InBAsP (I212121)

This crystal was built from BAs (F-43m) by replacing 50% of the B by Al in an ordered pattern, then replacing Al by In, then replacing 50% of the As by P in an ordered pattern.

How was it computed?
We optimised the atoms and lattice with plane-wave PBE in VASP, keeping the symmetry. We then ran LAK (VASP) on the result. For comparison we relaxed it with the machine-learned potential MACE-MPA-0.

Computing times, on virtual CPUs of a shared server
Method | k-points | One run
PBE (VASP) | 8×8×8 | 5 min on 1 CPU
LAK (VASP) | 8×8×8 | 4.8 min on 4 CPUs
MACE-MPA-0 | n/a | under 1 s on 1 CPU
One run is the wall time to compute the 8-atom cell from scratch, at fixed geometry with those k-points, plus any analysis of its bands, orbitals and charges, which differs between methods.

The formation energy's elemental references include orthorhombic P.

Where are the atoms?
Orthorhombic, I212121 (No. 24), with a = 5.204 Å, b = 5.226 Å, c = 11.416 Å
B 4b (1/4, 0.022, 0)
In 4a (0.767, 0, 1/4)
P 4c (0, 1/4, 0.0928)
As 4c (0, 1/4, 0.5971)

In has 2 As at 2.59 and 2 P at 2.53 Å; B has 2 As at 2.22 and 2 P at 2.06 Å.

What is known of its stability?
At 0 K, MACE-MPA-0 finds no imaginary vibration in a supercell of 64 atoms. In PBE it is unstable against its elements.

What does the calculation predict?
Property | PBE | MACE-MPA-0 | LAK
Band gap (eV) | 0.09 | n/a | 0.59
Formation energy (eV/atom) | 0.129 | 0.071 | n/a
Volume per atom (Å³) | 19.40 | 19.45 | n/a
Bulk modulus (GPa) | n/a | 67 | n/a

The PBE gap is so narrow that the bands may be crossed or inverted.